Relaxed structures: MgTe

Films of MgTe with (010) faces were cut to different thicknesses. Each has the bulk's composition, and bare surfaces. The in-plane lattice was held at the bulk's, and all atoms relaxed.

MgTe (Pmmn), relaxed in HSE06 (our DFT code):
{"group": "Pmmn", "origin": 2, "cell": {"a": 4.559, "b": 14.02, "c": 6.813}, "sites": [["Mg", "2a", 0.25, 0.25, 0.071], ["Mg", "4e", 0.25, 0.5998, 0.4316], ["Te", "2b", 0.25, 0.75, 0.163], ["Te", "4e", 0.25, 0.0955, 0.3294]]}

MgTe (Pmmn), relaxed in BLYP (SIESTA):
{"group": "Pmmn", "origin": 2, "cell": {"a": 4.672, "b": 14.482, "c": 6.923}, "sites": [["Mg", "2a", 0.25, 0.25, 0.0758], ["Mg", "4e", 0.25, 0.6005, 0.4273], ["Te", "2b", 0.25, 0.75, 0.159], ["Te", "4e", 0.25, 0.0951, 0.3334]]}

The (010) surface of MgTe (Pmmn), 7.0 Å film, relaxed in HSE06 (our DFT code):
6
Lattice="6.8127 0 0 0 4.5593 0 0 0 17.345" pbc="T T F"
Te 2.257 2.28 6.325
Mg 3.649 0 6.887
Te 5.792 0 8.672
Mg 0.713 2.28 8.672
Mg 3.649 0 10.458
Te 2.257 2.28 11.02

The (010) surface of MgTe (Pmmn), 7.0 Å film, relaxed in PBEsol (our DFT code):
6
Lattice="6.7856 0 0 0 4.5312 0 0 0 17.345" pbc="T T F"
Te 2.233 2.266 6.31
Mg 3.631 0 6.909
Te 5.785 0 8.672
Mg 0.732 2.266 8.672
Mg 3.631 0 10.436
Te 2.233 2.266 11.035

The (010) surface of MgTe (Pmmn), 7.0 Å film, relaxed in r2SCAN (our DFT code):
6
Lattice="6.7387 0 0 0 4.5599 0 0 0 17.345" pbc="T T F"
Te 2.224 2.28 6.304
Mg 3.611 0 6.868
Te 5.733 0 8.672
Mg 0.714 2.28 8.672
Mg 3.611 0 10.477
Te 2.224 2.28 11.041

The (010) surface of MgTe (Pmmn), 7.0 Å film, relaxed in BLYP (SIESTA):
6
Lattice="6.9228 0 0 0 4.6712 0 0 0 17.345" pbc="T T F"
Te 2.283 2.336 6.25
Mg 3.719 0 6.813
Te 5.885 0 8.672
Mg 0.723 2.336 8.672
Mg 3.719 0 10.532
Te 2.283 2.336 11.095

The (010) surface of MgTe (Pmmn), 14.0 Å film, relaxed in HSE06 (our DFT code):
12
Lattice="6.8127 0 0 0 4.5593 0 0 0 24.3369" pbc="T T F"
Te 2.211 2.28 6.282
Mg 3.511 0 7.029
Mg 0.57 2.28 8.512
Te 5.746 0 8.675
Te 2.316 2.28 10.743
Mg 3.971 0 10.839
Mg 2.841 2.28 13.498
Te 4.497 0 13.594
Te 1.067 2.28 15.662
Mg 6.243 0 15.825
Mg 3.302 2.28 17.308
Te 4.602 0 18.055

The (010) surface of MgTe (Pmmn), 14.0 Å film, relaxed in PBEsol (our DFT code):
12
Lattice="6.7856 0 0 0 4.5312 0 0 0 24.3369" pbc="T T F"
Te 2.19 2.266 6.273
Mg 3.467 0 7.098
Mg 0.574 2.266 8.504
Te 5.732 0 8.695
Te 2.309 2.266 10.731
Mg 3.973 0 10.853
Mg 2.813 2.266 13.483
Te 4.476 0 13.606
Te 1.054 2.266 15.642
Mg 6.212 0 15.833
Mg 3.319 2.266 17.238
Te 4.596 0 18.064

The (010) surface of MgTe (Pmmn), 14.0 Å film, relaxed in r2SCAN (our DFT code):
12
Lattice="6.7387 0 0 0 4.5599 0 0 0 24.3369" pbc="T T F"
Te 2.147 2.28 6.241
Mg 3.45 0 6.973
Mg 0.543 2.28 8.5
Te 5.65 0 8.655
Mg 3.889 0 10.829
Te 2.231 2.28 10.768
Mg 2.849 2.28 13.508
Te 4.508 0 13.569
Te 1.089 2.28 15.682
Mg 6.196 0 15.837
Mg 3.289 2.28 17.364
Te 4.592 0 18.096

The (010) surface of MgTe (Pmmn), 14.0 Å film, relaxed in BLYP (SIESTA):
12
Lattice="6.9228 0 0 0 4.6712 0 0 0 24.3369" pbc="T T F"
Te 2.25 2.336 6.107
Mg 3.618 0 6.812
Mg 0.594 2.336 8.412
Te 5.849 0 8.559
Te 2.352 2.336 10.728
Mg 4.035 0 10.776
Te 4.571 0 13.609
Mg 2.887 2.336 13.561
Te 1.074 2.336 15.778
Mg 6.329 0 15.925
Mg 3.305 2.336 17.525
Te 4.672 0 18.23

The (010) surface of MgTe (Pmmn), 21.0 Å film, relaxed in HSE06 (our DFT code):
18
Lattice="6.8127 0 0 0 4.5593 0 0 0 31.3288" pbc="T T F"
Te 2.21 2.28 6.278
Mg 3.523 0 6.997
Mg 0.583 2.28 8.522
Te 5.752 0 8.646
Mg 3.961 0 10.791
Te 2.306 2.28 10.771
Te 4.573 0 13.523
Mg 2.941 2.28 13.531
Mg 6.357 0 15.664
Te 1.135 2.28 15.664
Te 4.573 0 17.806
Mg 2.941 2.28 17.798
Mg 3.961 0 20.538
Te 2.306 2.28 20.558
Te 5.752 0 22.683
Mg 0.583 2.28 22.807
Mg 3.523 0 24.332
Te 2.21 2.28 25.05

The (010) surface of MgTe (Pmmn), 21.0 Å film, relaxed in PBEsol (our DFT code):
18
Lattice="6.7856 0 0 0 4.5312 0 0 0 31.3288" pbc="T T F"
Te 2.188 2.266 6.275
Mg 3.485 0 7.06
Mg 0.591 2.266 8.525
Te 5.739 0 8.666
Mg 3.955 0 10.8
Te 2.291 2.266 10.777
Te 4.567 0 13.525
Mg 2.929 2.266 13.531
Mg 6.333 0 15.664
Te 1.135 2.266 15.664
Te 4.567 0 17.804
Mg 2.929 2.266 17.797
Mg 3.955 0 20.528
Te 2.291 2.266 20.552
Te 5.739 0 22.663
Mg 0.591 2.266 22.804
Mg 3.485 0 24.269
Te 2.188 2.266 25.054

The (010) surface of MgTe (Pmmn), 21.0 Å film, relaxed in r2SCAN (our DFT code):
18
Lattice="6.7387 0 0 0 4.5599 0 0 0 31.3288" pbc="T T F"
Te 2.145 2.28 6.229
Mg 3.46 0 6.934
Mg 0.556 2.28 8.501
Te 5.657 0 8.616
Mg 3.882 0 10.773
Te 2.225 2.28 10.786
Te 4.611 0 13.481
Mg 2.974 2.28 13.519
Mg 6.342 0 15.664
Te 1.189 2.28 15.664
Te 4.611 0 17.848
Mg 2.974 2.28 17.81
Te 2.225 2.28 20.543
Mg 3.882 0 20.556
Te 5.657 0 22.713
Mg 0.556 2.28 22.828
Mg 3.46 0 24.395
Te 2.145 2.28 25.099

The (010) surface of MgTe (Pmmn), 21.0 Å film, relaxed in BLYP (SIESTA):
18
Lattice="6.9228 0 0 0 4.6712 0 0 0 31.3288" pbc="T T F"
Te 2.251 2.336 5.997
Mg 3.626 0 6.684
Mg 0.606 2.336 8.316
Te 5.854 0 8.434
Mg 4.027 0 10.631
Te 2.349 2.336 10.64
Te 4.622 0 13.445
Mg 2.964 2.336 13.482
Mg 6.427 0 15.664
Te 1.123 2.336 15.664
Mg 2.964 2.336 17.847
Te 4.622 0 17.883
Mg 4.027 0 20.698
Te 2.349 2.336 20.689
Te 5.854 0 22.895
Mg 0.606 2.336 23.012
Mg 3.626 0 24.645
Te 2.251 2.336 25.332
